Relaxed structures: Cs2YbCl4

One point defect at a time was put into Cs2YbCl4: Cl vacancy (next to 2 Yb); Cl vacancy (next to 1 Yb); Cs vacancy. The perfect cell has 35 atoms. Its lattice was held, and the atoms relaxed.

Cs2YbCl4 (I4/mmm), relaxed in PBEsol:
{"group": "I4/mmm", "cell": {"a": 5.316, "c": 17.024}, "sites": [["Cl", "4c", 0, 0.5, 0], ["Cl", "4e", 0, 0, 0.1583], ["Cs", "4e", 0, 0, 0.3574], ["Yb", "2a", 0, 0, 0]]}

A neutral Cl vacancy (next to 1 Yb) in Cs2YbCl4 (I4/mmm), 35-atom cell, spin-polarized, relaxed in PBEsol:
{"group": "I4", "cell": {"a": 11.887, "c": 17.024}, "sites": [["Cl", "2a", 0, 0, 0.4436], ["Cl", "4b", 0, 0.5, 0.1006], ["Cl", "8c", 0.0979, 0.2949, 0.2579], ["Cl", "8c", 0.0994, 0.8004, 0.0966], ["Cl", "8c", 0.0995, 0.8004, 0.6043], ["Cl", "8c", 0.1033, 0.3046, 0.9416], ["Cs", "2a", 0, 0, 0.2414], ["Cs", "2a", 0, 0, 0.9528], ["Cs", "8c", 0.0995, 0.299, 0.4576], ["Cs", "8c", 0.1048, 0.3075, 0.743], ["Yb", "2a", 0, 0, 0.6007], ["Yb", "8c", 0.1007, 0.3, 0.0996]]}

A neutral Cs vacancy in Cs2YbCl4 (I4/mmm), 35-atom cell, spin-polarized, relaxed in PBEsol:
{"group": "I4", "cell": {"a": 11.887, "c": 17.024}, "sites": [["Cl", "2a", 0, 0, 0.4407], ["Cl", "2a", 0, 0, 0.7525], ["Cl", "4b", 0, 0.5, 0.1104], ["Cl", "8c", 0.0978, 0.7991, 0.5995], ["Cl", "8c", 0.1031, 0.3266, 0.9434], ["Cl", "8c", 0.1035, 0.7942, 0.0999], ["Cl", "8c", 0.1058, 0.2949, 0.2556], ["Cs", "2a", 0, 0, 0.2385], ["Cs", "8c", 0.0982, 0.2918, 0.7465], ["Cs", "8c", 0.1041, 0.3013, 0.4552], ["Yb", "2a", 0, 0, 0.5977], ["Yb", "8c", 0.0987, 0.2994, 0.098]]}
